Computed properties of CSi9 (I-4)

This crystal was modelled from SnSi9 (I-4; itself made from Si by substitution) by replacing Sn by C.

How was it computed?
VASP relaxed the cell in PBE, with PBE PAW potentials (C, Si), a 520 eV cutoff, Gaussian smearing of 0.02 eV. That geometry also served for the hybrid HSE06@PBE (GPAW). A copy was also relaxed with the machine-learned potential PET-OMat-S.

Computing times, on virtual CPUs of a shared server
Method | k-points | One run
PBE (VASP) | 5×5×5 | not given
GLLB-SC (GPAW) | 5×5×5 | 62 s on 2 CPUs
HSE06@PBE (GPAW) | 3×3×3 | 39 s on 2 CPUs
PET-OMat-S | n/a | under 1 s on 1 CPU
One run is the wall time to compute the 10-atom cell from scratch, at fixed geometry with those k-points, plus any analysis of its bands, orbitals and charges, which differs between methods.

The HSE06@PBE k-mesh misses a band edge, which was reached by a step of 0.47 eV along the PBE bands. The formation energy's elemental references include diamond-cubic C.

Where are the atoms?
data_CSi9
_symmetry_space_group_name_H-M 'I-4'
_symmetry_Int_Tables_number 82
_cell_length_a 8.258
_cell_length_b 8.258
_cell_length_c 5.25
_cell_angle_alpha 90
_cell_angle_beta 90
_cell_angle_gamma 90
loop_
_atom_site_label
_atom_site_fract_x
_atom_site_fract_y
_atom_site_fract_z
Si1 0.0853 0.1756 0.2915
Si2 0.1028 0.7106 0.0004
Si3 0.5 0 0.25
C1 0 0 0.5

What does the calculation predict?
Property | Method and value
Band gap (eV) | PBE gives 0.77, HSE06@PBE gives 1.37
Formation energy (eV/atom) | PBE gives 0.058, PET-OMat-S gives 0.060
Volume per atom (Å³) | PBE gives 17.90, PET-OMat-S gives 17.88
Bulk modulus (GPa) | PBE gives 104, PET-OMat-S gives 99

In PBE the gap is indirect; the valence edge is mainly Si p and C p; the conduction edge is mainly Si s and Si p. The tight-binding model GFN1-xTB disagrees on the volume per atom, giving 19.27 Å³.

What is known of its stability?
At 0 K, PBE finds no imaginary vibration at the zone centre. In PBE it is unstable against its elements.